Relaxed structures: Ca4Ir4Ga2SiGe

In Ca4Ir4Ga2SiGe, every Ca atom was replaced by Mg, Sr or Ba. Each began in the structure of Ca4Ir4Ga2SiGe, and the atoms and the lattice relaxed within its symmetry.

Mg4Ir4Ga2SiGe (I4mm), relaxed in PBEsol:
{"group": "I4mm", "cell": {"a": 5.789, "c": 12.149}, "sites": [["Ga", "4b", 0, 0.5, 0.2178], ["Ge", "2a", 0, 0, 0.459], ["Ir", "8c", 0.2495, 0.2495, 0.3413], ["Mg", "2a", 0, 0, 0.1753], ["Mg", "2a", 0, 0, 0.6835], ["Mg", "4b", 0, 0.5, 0.495], ["Si", "2a", 0, 0, 0.9427]]}

Mg4Ir4Ga2SiGe (I4mm), relaxed in HSE06:
{"group": "I4mm", "cell": {"a": 5.814, "c": 12.144}, "sites": [["Ga", "4b", 0, 0.5, 0.2192], ["Ge", "2a", 0, 0, 0.4571], ["Ir", "8c", 0.25, 0.25, 0.8416], ["Mg", "2a", 0, 0, 0.1765], ["Mg", "2a", 0, 0, 0.6838], ["Mg", "4b", 0, 0.5, 0.4938], ["Si", "2a", 0, 0, 0.9415]]}

Sr4Ir4Ga2SiGe (I4mm), relaxed in PBEsol:
{"group": "I4mm", "cell": {"a": 5.992, "c": 15.071}, "sites": [["Ga", "4b", 0, 0.5, 0.249], ["Ge", "2a", 0, 0, 0.4261], ["Ir", "8c", 0.2492, 0.2492, 0.8404], ["Si", "2a", 0, 0, 0.9135], ["Sr", "2a", 0, 0, 0.1796], ["Sr", "2a", 0, 0, 0.6789], ["Sr", "4b", 0, 0.5, 0.4967]]}

Sr4Ir4Ga2SiGe (I4mm), relaxed in HSE06:
{"group": "I4mm", "cell": {"a": 6.031, "c": 15.435}, "sites": [["Ga", "4b", 0, 0.5, 0.2529], ["Ge", "2a", 0, 0, 0.4215], ["Ir", "8c", 0.2485, 0.2485, 0.8407], ["Si", "2a", 0, 0, 0.9097], ["Sr", "2a", 0, 0, 0.1819], ["Sr", "2a", 0, 0, 0.6804], ["Sr", "4b", 0, 0.5, 0.4946]]}

Ba4Ir4Ga2SiGe (I4mm), relaxed in PBEsol:
{"group": "I4mm", "cell": {"a": 6.032, "c": 16.702}, "sites": [["Ba", "2a", 0, 0, 0.1835], ["Ba", "2a", 0, 0, 0.6823], ["Ba", "4b", 0, 0.5, 0.4919], ["Ga", "4b", 0, 0.5, 0.2602], ["Ge", "2a", 0, 0, 0.4147], ["Ir", "8c", 0.2485, 0.2485, 0.8404], ["Si", "2a", 0, 0, 0.905]]}

Ba4Ir4Ga2SiGe (I4mm), relaxed in HSE06:
{"group": "I4mm", "cell": {"a": 6.06, "c": 17.766}, "sites": [["Ba", "2a", 0, 0, 0.189], ["Ba", "2a", 0, 0, 0.6874], ["Ba", "4b", 0, 0.5, 0.4859], ["Ga", "4b", 0, 0.5, 0.2669], ["Ge", "2a", 0, 0, 0.408], ["Ir", "8c", 0.2479, 0.2479, 0.8405], ["Si", "2a", 0, 0, 0.899]]}

Ba4Ir4Ga2SiGe (I4mm), held on the lattice of Ca4Ir4Ga2SiGe, relaxed in r2SCAN:
{"group": "I4mm", "cell": {"a": 5.97, "c": 13.801}, "sites": [["Ba", "2a", 0, 0, 0.1605], ["Ba", "2a", 0, 0, 0.6622], ["Ba", "4b", 0, 0.5, 0.0122], ["Ga", "4b", 0, 0.5, 0.2474], ["Ge", "2a", 0, 0, 0.4279], ["Ir", "8c", 0.2481, 0.2481, 0.8405], ["Si", "2a", 0, 0, 0.9193]]}

Ba4Ir4Ga2SiGe (I4mm), held on the lattice of Ca4Ir4Ga2SiGe, relaxed in PBEsol:
{"group": "I4mm", "cell": {"a": 5.922, "c": 13.746}, "sites": [["Ba", "2a", 0, 0, 0.16], ["Ba", "2a", 0, 0, 0.6627], ["Ba", "4b", 0, 0.5, 0.0121], ["Ga", "4b", 0, 0.5, 0.2456], ["Ge", "2a", 0, 0, 0.4305], ["Ir", "8c", 0.2487, 0.2487, 0.8405], ["Si", "2a", 0, 0, 0.9209]]}

Ba4Ir4Ga2SiGe (I4mm), held on the lattice of Ca4Ir4Ga2SiGe, relaxed in HSE06:
{"group": "I4mm", "cell": {"a": 5.964, "c": 13.906}, "sites": [["Ba", "2a", 0, 0, 0.1617], ["Ba", "2a", 0, 0, 0.6632], ["Ba", "4b", 0, 0.5, 0.0105], ["Ga", "4b", 0, 0.5, 0.248], ["Ge", "2a", 0, 0, 0.4273], ["Ir", "8c", 0.248, 0.248, 0.8408], ["Si", "2a", 0, 0, 0.9188]]}
